Relaxed structures: Pd8CuAuIn6

In Pd8CuAuIn6, every Au atom was replaced by Co, Ni or Ag. Each began in the structure of Pd8CuAuIn6, and the atoms and the lattice relaxed within its symmetry.

Pd8CoCuIn6 (I4/mmm), spin-polarized, relaxed in PBEsol (Quantum ESPRESSO):
{"group": "I4/mmm", "cell": {"a": 4.544, "c": 24.773}, "sites": [["Co", "2a", 0, 0, 0], ["Cu", "2b", 0, 0, 0.5], ["In", "4e", 0, 0, 0.1164], ["In", "4e", 0, 0, 0.25], ["In", "4e", 0, 0, 0.3833], ["Pd", "8g", 0, 0.5, 0.0549], ["Pd", "8g", 0, 0.5, 0.1831]]}

Pd8CuNiIn6 (I4/mmm), relaxed in PBEsol (Quantum ESPRESSO) (doubtful: two programs disagree under PBEsol):
{"group": "I4/mmm", "cell": {"a": 4.533, "c": 24.812}, "sites": [["Cu", "2b", 0, 0, 0.5], ["In", "4e", 0, 0, 0.1157], ["In", "4e", 0, 0, 0.2498], ["In", "4e", 0, 0, 0.3834], ["Ni", "2a", 0, 0, 0], ["Pd", "8g", 0, 0.5, 0.0549], ["Pd", "8g", 0, 0.5, 0.1828]]}

Pd8CuAgIn6 (I4/mmm), relaxed in PBEsol (Quantum ESPRESSO) (doubtful: two programs disagree under PBEsol):
{"group": "I4/mmm", "cell": {"a": 4.584, "c": 24.909}, "sites": [["Ag", "2a", 0, 0, 0], ["Cu", "2b", 0, 0, 0.5], ["In", "4e", 0, 0, 0.1195], ["In", "4e", 0, 0, 0.2502], ["In", "4e", 0, 0, 0.3817], ["Pd", "8g", 0, 0.5, 0.059], ["Pd", "8g", 0, 0.5, 0.1845]]}
